Relaxed structures: Li8HfO6

In Li8HfO6, every Hf atom was replaced by Ti, Sn, W or Pb. Each began in the structure of Li8HfO6, and the atoms and the lattice relaxed within its symmetry.

Li8HfO6 (R-3), relaxed in LAK (VASP):
{"group": "R-3", "cell": {"a": 5.468, "c": 15.403}, "sites": [["Hf", "3a", 0, 0, 0], ["Li", "6c", 0, 0, 0.3447], ["Li", "18f", 0.0184, 0.3751, 0.8782], ["O", "18f", 0.0111, 0.3154, 0.0812]]}

Li8SnO6 (R-3), relaxed in PBE (VASP):
{"group": "R-3", "cell": {"a": 5.508, "c": 15.441}, "sites": [["Li", "6c", 0, 0, 0.3465], ["Li", "18f", 0.0209, 0.6455, 0.8798], ["O", "18f", 0.0138, 0.6965, 0.0815], ["Sn", "3a", 0, 0, 0]]}

Li8WO6 (R-3), relaxed in PBE (VASP):
{"group": "R-3", "cell": {"a": 5.421, "c": 15.455}, "sites": [["Li", "6c", 0, 0, 0.3418], ["Li", "18f", 0.0156, 0.6444, 0.8813], ["O", "18f", 0.0093, 0.6964, 0.0803], ["W", "3a", 0, 0, 0]]}

Li8PbO6 (R-3), relaxed in LAK (VASP):
{"group": "R-3", "cell": {"a": 5.562, "c": 15.759}, "sites": [["Li", "6c", 0, 0, 0.3508], ["Li", "18f", 0.0176, 0.3127, 0.2117], ["O", "18f", 0.0077, 0.3561, 0.7512], ["Pb", "3a", 0, 0, 0]]}
